Crystal record: HfPtAg2 (I4/mmm)

This crystal was modelled from HfPtPd2 (I4/mmm) by replacing Pd by Ag.

Structure relaxed by r2SCAN in our DFT code. Relaxed separately: PBEsol (our DFT code).

Computing times, on virtual CPUs of a shared AMD EPYC server
Method | k-points | One run
r2SCAN (our DFT code) | 13×13×13 | 66 s on 1 CPU
PBEsol (our DFT code) | 13×13×13 | 35 s on 1 CPU
LAK (VASP) | 13×13×13 | not given
HISS (our DFT code) | 11×11×11 | 34 s on 12 CPUs
HSE06 (our DFT code) | 11×11×11 | 35 s on 12 CPUs
One run is the wall time to compute the 4-atom cell from scratch, at fixed geometry with those k-points, plus any analysis of its bands, orbitals and charges, which differs between methods.

The plasma energy is the unscreened one, from the bands' slopes on the Fermi surface, which was sampled on a fine grid of its own, and not on the k-mesh. It is not the plasmon's energy, which is shifted by transitions between bands. Among metals that have been measured, Drude fits to optical data mostly come within 10% of such values for simple and noble metals. They are up to about 40% lower for transition metals and their compounds, and lower still for strongly correlated ones. The mean over directions is a root mean square, and can be far from the value in any one direction: here the values in the basal plane and along c differ by a factor of up to 1.9. Spin-orbit coupling can matter with Hf and Pt: in tests on metals with 5d elements, it lowered the plasma energy by 5% typically and 17% at most. The resistivity is only the part that phonons cause in a perfect, ordered crystal, by the Boltzmann equation with harmonic phonons and no thermal expansion. In tests, half of 74 compounds measured 1.1 to 2 times r2SCAN's value, or 1.2 to 2.1 times PBEsol's, in part from their defects. A quarter measured more, carbides often several times as much, and a few about a third less than was computed. Spin-orbit coupling is left out, and can matter with Hf or Pt: in tests with Ta, W, Re, Ir and Pt, leaving it out put the resistivity 4 to 36% low. The mean over directions is the inverse of the mean conductivity, and is near a polycrystal's value.

Property | r2SCAN | PBEsol
Formation energy (eV/atom) | −0.396 | −0.407
Volume per atom (Å³) | 17.30 | 16.89
Resistivity from phonons at 300 K (mean over directions), in μΩ cm | n/a | 30.5
Drude plasma energy (mean over directions), in eV | 4.34 | 4.25

It has no band gap in r2SCAN. It has none in HISS or HSE06 either.

At 0 K, PBEsol finds no imaginary vibration in a supercell of 500 atoms.

The crystal is tetragonal, I4/mmm (No. 139), with a = 3.959 Å, c = 8.828 Å. Its sites are Ag 4d (0, 1/2, 1/4); Hf 2a (0, 0, 0); Pt 2b (0, 0, 1/2).